Orthorhombic Zr3Ti2C4N from first principles

This crystal was built from Ti5C4N (Immm) by replacing 60% of the Ti by Zr in an ordered pattern.

How was it computed?
Structure relaxed by r2SCAN in the program VASP. Relaxed separately: PBEsol (GPAW) and the machine-learned potential PET-OMat-S.

Computing times, on virtual CPUs of a shared AMD EPYC server
Method | k-points | One run
r2SCAN (VASP) | 10×10×10 | not given
r2SCAN (GPAW) | 10×10×10 | 65 min on 8 CPUs
PBEsol (GPAW) | 10×10×10 | 15 min on 8 CPUs
SCAN+rVV10 (VASP) | 10×10×10 | not given
PET-OMat-S | n/a | under 1 s on 1 CPU
One run is the wall time to compute the 10-atom cell from scratch, at fixed geometry with those k-points, plus any analysis of its bands, orbitals and charges, which differs between methods.

The formation energy's elemental references include diamond-cubic C. The density of states is a broadened average over interpolated bands, and can be 20% or more from the value at the Fermi level itself.

What does the calculation predict?
Formation energy (eV/atom): r2SCAN gives −1.206, PBEsol gives −1.091, PET-OMat-S gives −1.044
Volume per atom (Å³): r2SCAN gives 11.84, PBEsol gives 11.51, PET-OMat-S gives 11.85
Bulk modulus (GPa): PET-OMat-S gives 223
Density of states within 0.4 eV of E_F (states/eV per atom): r2SCAN gives 0.18, PBEsol gives 0.20

It has no band gap in r2SCAN, and the states at the Fermi level are mainly Ti d and Zr d.

What is known of its stability?
At 0 K, PET-OMat-S finds no imaginary vibration in a supercell of 80 atoms. Its r2SCAN energy of mixing from Ti5C4N and Zr5C4N in the Immm structure is +79 meV/atom.

Where are the atoms?
{"space_group": "Imm2 (No. 44)", "abc_angstrom": [3.231, 4.543, 16.134], "angles": [90, 90, 90], "sites": [["C", "2b", 0, 0.5, 0.3958], ["C", "2b", 0.5, 0, 0.0995], ["C", "2b", 0, 0.5, 0.1974], ["C", "2b", 0.5, 0, 0.3013], ["N", "2b", 0, 0.5, 0.0037], ["Zr", "2a", 0, 0, 0.0002], ["Ti", "2a", 0, 0, 0.7991], ["Zr", "2a", 0, 0, 0.2001], ["Ti", "2a", 0, 0, 0.6044], ["Zr", "2a", 0, 0, 0.3986]]}